Crystal record: PdPt2Ni3Si6 (P4mm)

This crystal was derived from CoPt2Ni3Si6 (Pmm2; itself made from NiSi by substitution) by replacing Co by Pd.

How was it computed?
Structure relaxed by PBEsol in the program VASP. Relaxed separately: the machine-learned potential SevenNet-l3i5.

Computing times, on virtual CPUs of a shared server
Method | k-points | One run
PBEsol (VASP) | 10×10×2 | not given
r2SCAN (GPAW) | 10×10×2 | 4.6 min on 8 CPUs
SevenNet-l3i5 | n/a | under 1 s on 1 CPU
One run is the wall time to compute the 12-atom cell from scratch, at fixed geometry with those k-points, plus any analysis of its bands, orbitals and charges, which differs between methods.

The density of states is a broadened average over interpolated bands, and can be 20% or more from the value at the Fermi level itself. The properties listed below are for a state with no moment on Ni.

Where are the atoms?
The crystal is tetragonal (P4mm). Its primitive cell in POSCAR format:
PdPt2Ni3Si6
1.0
-3.2743 0 0
0 -3.2743 0
0 0 14.44
Si Pd Ni Pt
6 1 3 2
Direct
0 0 0.0389
0.5 0.5 0.2828
0 0 0.395
0.5 0.5 0.6224
0 0 0.7206
0.5 0.5 0.9354
0.5 0.5 0.1051
0 0 0.5622
0 0 0.8794
0.5 0.5 0.7796
0 0 0.2251
0.5 0.5 0.4535

What does the calculation predict?
Method | Formation energy (eV/atom) | Volume per atom (Å³) | Density of states within 0.4 eV of E_F (states/eV per atom)
PBEsol | −0.564 | 12.90 | 0.27
SevenNet-l3i5 | −0.502 | 13.10 | n/a

It has no band gap in PBEsol.

What is known of its stability?
At 0 K, SevenNet-l3i5 finds almost no stiffness against one strain.